Relaxed structures: Ba2TiSe4

The outermost plane of Se on both faces of a (100) film of Ba2TiSe4 was replaced by S or Te. The film has 21 atoms in its cell. They relaxed, at the in-plane lattice that an earlier step gave it.

A (100) film of Ba2TiSe4, about 7 Å thick (on the ordered crystal's own axes), relaxed in PBEsol:
21
Lattice="16.1877 0 0 0 4.9087 0 0 0 17.9088" pbc="T T F"
Se 8.094 0 6.191
Se 0 0 6.344
Se 5.522 2.454 6.628
Ti 8.094 2.454 6.61
Se 10.666 2.454 6.628
Ba 2.353 2.454 6.77
Ba 13.835 2.454 6.77
Ti 0 0 8.954
Se 2.637 0 8.954
Ba 5.883 0 8.954
Ba 10.304 0 8.954
Se 13.551 0 8.954
Se 0 2.454 8.954
Se 8.094 2.454 8.954
Ba 2.353 2.454 11.139
Ba 13.835 2.454 11.139
Se 5.522 2.454 11.281
Ti 8.094 2.454 11.299
Se 10.666 2.454 11.281
Se 0 0 11.564
Se 8.094 0 11.718

A (100) film of Ba2TiSe4, about 7 Å thick (on the ordered crystal's own axes), relaxed in r2SCAN:
21
Lattice="16.1877 0 0 0 4.9087 0 0 0 17.9088" pbc="T T F"
Se 8.094 0 6.1
Se 0 0 6.29
Se 5.512 2.454 6.569
Ti 8.094 2.454 6.571
Se 10.675 2.454 6.569
Ba 2.355 2.454 6.693
Ba 13.833 2.454 6.693
Ti 0 0 8.954
Se 2.619 0 8.954
Ba 5.86 0 8.954
Ba 10.327 0 8.954
Se 13.568 0 8.954
Se 0 2.454 8.954
Se 8.094 2.454 8.954
Ba 2.355 2.454 11.216
Ba 13.833 2.454 11.216
Se 5.512 2.454 11.34
Ti 8.094 2.454 11.338
Se 10.675 2.454 11.34
Se 0 0 11.619
Se 8.094 0 11.809

A (100) film of Ba2TiSe4, about 7 Å thick (on the ordered crystal's own axes), with S for the outermost Se, relaxed in PBEsol:
21
Lattice="16.1877 0 0 0 4.9087 0 0 0 18.5278" pbc="T T F"
S 8.094 0 6.746
S 0 0 6.824
Se 5.533 2.454 6.899
Ti 8.094 2.454 6.935
Se 10.655 2.454 6.899
Ba 2.338 2.454 7.101
Ba 13.85 2.454 7.101
Ti 0 0 9.264
Se 2.658 0 9.264
Ba 5.925 0 9.264
Ba 10.263 0 9.264
Se 13.529 0 9.264
Se 0 2.454 9.264
Se 8.094 2.454 9.264
Ba 2.338 2.454 11.427
Ba 13.85 2.454 11.427
Se 5.533 2.454 11.629
Ti 8.094 2.454 11.593
Se 10.655 2.454 11.629
S 0 0 11.704
S 8.094 0 11.782

A (100) film of Ba2TiSe4, about 7 Å thick (on the ordered crystal's own axes), with S for the outermost Se, relaxed in r2SCAN:
21
Lattice="16.1877 0 0 0 4.9087 0 0 0 18.5278" pbc="T T F"
S 8.094 0 6.678
S 0 0 6.777
Se 5.526 2.454 6.826
Se 10.662 2.454 6.826
Ti 8.094 2.454 6.9
Ba 2.338 2.454 7.026
Ba 13.85 2.454 7.026
Ti 0 0 9.264
Se 2.645 0 9.264
Ba 5.901 0 9.264
Ba 10.287 0 9.264
Se 13.543 0 9.264
Se 0 2.454 9.264
Se 8.094 2.454 9.264
Ba 2.338 2.454 11.502
Ba 13.85 2.454 11.502
Ti 8.094 2.454 11.628
Se 5.526 2.454 11.702
Se 10.662 2.454 11.702
S 0 0 11.751
S 8.094 0 11.85

A (100) film of Ba2TiSe4, about 7 Å thick (on the ordered crystal's own axes), with Te for the outermost Se, spin-polarized, relaxed in PBEsol:
21
Lattice="16.1877 0 0 0 4.9087 0 0 0 18.5278" pbc="T T F"
Te 8.094 0 5.961
Te 0 0 6.371
Ti 8.094 2.454 6.883
Se 5.528 2.454 6.987
Se 10.66 2.454 6.987
Ba 2.403 2.454 7.065
Ba 13.785 2.454 7.065
Ti 0 0 9.264
Se 2.616 0 9.264
Ba 5.842 0 9.264
Ba 10.346 0 9.264
Se 13.572 0 9.264
Se 0 2.454 9.264
Se 8.094 2.454 9.264
Ba 2.403 2.454 11.463
Se 5.528 2.454 11.541
Se 10.66 2.454 11.541
Ba 13.785 2.454 11.463
Ti 8.094 2.454 11.645
Te 0 0 12.157
Te 8.094 0 12.567

A (100) film of Ba2TiSe4, about 7 Å thick (on the ordered crystal's own axes), with Te for the outermost Se, spin-polarized, relaxed in r2SCAN:
21
Lattice="16.1877 0 0 0 4.9087 0 0 0 18.5278" pbc="T T F"
Te 8.094 0 5.791
Te 0 0 6.269
Ti 8.094 2.454 6.824
Se 5.533 2.454 6.934
Se 10.655 2.454 6.934
Ba 2.39 2.454 6.977
Ba 13.798 2.454 6.977
Ti 0 0 9.264
Se 2.599 0 9.264
Ba 5.819 0 9.264
Ba 10.369 0 9.264
Se 13.589 0 9.264
Se 0 2.454 9.264
Se 8.094 2.454 9.264
Ba 2.39 2.454 11.55
Se 5.533 2.454 11.593
Se 10.655 2.454 11.593
Ba 13.798 2.454 11.55
Ti 8.094 2.454 11.704
Te 0 0 12.259
Te 8.094 0 12.737
